YInC3N6 (Cm)

This crystal was built from Y2C3N6 (C2/m) by making a 1 + 1 superlattice of Y and Sc (100) planes, then replacing Sc by In.

How was it computed?
r2SCAN: meta-GGA DFT (VASP), gave the structure
HSE06: hybrid DFT (VASP), at the r2SCAN geometry
PBEsol: plane-wave DFT (VASP), relaxed for itself

Computing times, on virtual CPUs of a shared Intel Xeon server
Method | k-points | One run
r2SCAN (VASP) | 7×5×7 | 3.3 min on 2 CPUs
PBEsol (VASP) | 7×5×7 | 3.4 min on 1 CPU
HSE06 (VASP) | 4×3×4 | 8.7 min on 16 CPUs
DD-PBE0 (VASP) | 4×3×4 | 7.1 min on 16 CPUs
RPA@r2SCAN (VASP) | n/a | 1.7 h on 16 CPUs
HSE06+BSE (VASP) | 7×5×7 | 32 min on 16 CPUs
One run is the wall time to compute the 11-atom cell from scratch, at fixed geometry with those k-points, plus any analysis of its bands, orbitals and charges, which differs between methods. One run of DD-PBE0 (VASP) leaves out the run for its permittivity. The time of a method with +BSE in its name includes its semilocal bands and screening, but not the run whose gap it borrows. The RPA's time for a cell covers about twenty starts of its program, on the primitive cell and several k-meshes, which count as one run.

The formation energy's elemental references include diamond-cubic C. Optical values are for the mean permittivity over polarisations, from direct transitions, broadened by 0.1 eV or more, and lack excitons, local fields and phonons. They have a k-mesh of their own (10×8×10), which can leave them a few per cent off. For HSE06 they come from the transitions of r2SCAN, all moved by the difference between the direct gaps, which can jump by a few tenths of an eV where that gap changes its k-point or its bands. The onset of absorption is not the band gap. In tests on known crystals, it was typically 23% too low in PBEsol and 8% too low in r2SCAN, but 9% too high with the hybrid HSE06.

What does the calculation predict?
Property | Method and value
Band gap (eV) | r2SCAN gives 2.12, HSE06 gives 2.89, PBEsol gives 1.77
Formation energy (eV/atom) | r2SCAN gives −0.487, PBEsol gives −0.376
Volume per atom (Å³) | r2SCAN gives 12.29, PBEsol gives 12.07
Onset of strong absorption (10 per μm), in eV | r2SCAN gives 3.47, HSE06 gives 4.26, PBEsol gives 3.05

In r2SCAN the gap is indirect; the valence edge is mainly N p; the conduction edge is mainly In s, N p and C p. Excitons were added by the Bethe-Salpeter equation (HSE06+BSE, in VASP), on r2SCAN bands moved rigidly to the gap of HSE06. In tests, such excitons' binding energies lay 10 to 90% above those of published calculations. The ions are held still. In a polar crystal their screening weakens the real binding, at times severalfold if it is well under 1 eV. In HSE06+BSE, the lowest direct exciton's binding energy is 0.67 eV. The binding energy counts from the smallest direct gap, and that exciton is dark or weak.

What is known of its stability?
At 0 K, the machine-learned potential PET-OMAD-S finds no imaginary vibration in a supercell of 44 atoms. The RPA's numerical error is about 5 meV per atom in a crystal with a clear gap and 15 in one without, or at times three times that, so it doesn't resolve smaller differences. In RPA@r2SCAN (VASP), at the r2SCAN geometry, this crystal's formation energy from the elements is −0.305 eV/atom.

Where are the atoms?
data_YInC3N6
_symmetry_space_group_name_H-M 'Cm'
_symmetry_Int_Tables_number 8
_cell_length_a 14.031
_cell_length_b 3.67
_cell_length_c 5.255
_cell_angle_alpha 90
_cell_angle_beta 92.63
_cell_angle_gamma 90
loop_
_atom_site_label
_atom_site_fract_x
_atom_site_fract_y
_atom_site_fract_z
C1 0.0022 0 0.9601
C2 0.3248 0 0.911
C3 0.6678 0 0.1261
N1 0.006 0 0.1891
N2 0.9987 0 0.7217
N3 0.309 0 0.676
N4 0.6821 0 0.366
N5 0.3367 0 0.1397
N6 0.6603 0 0.8983
In1 0.1425 0 0.5874
Y1 0.8699 0 0.4246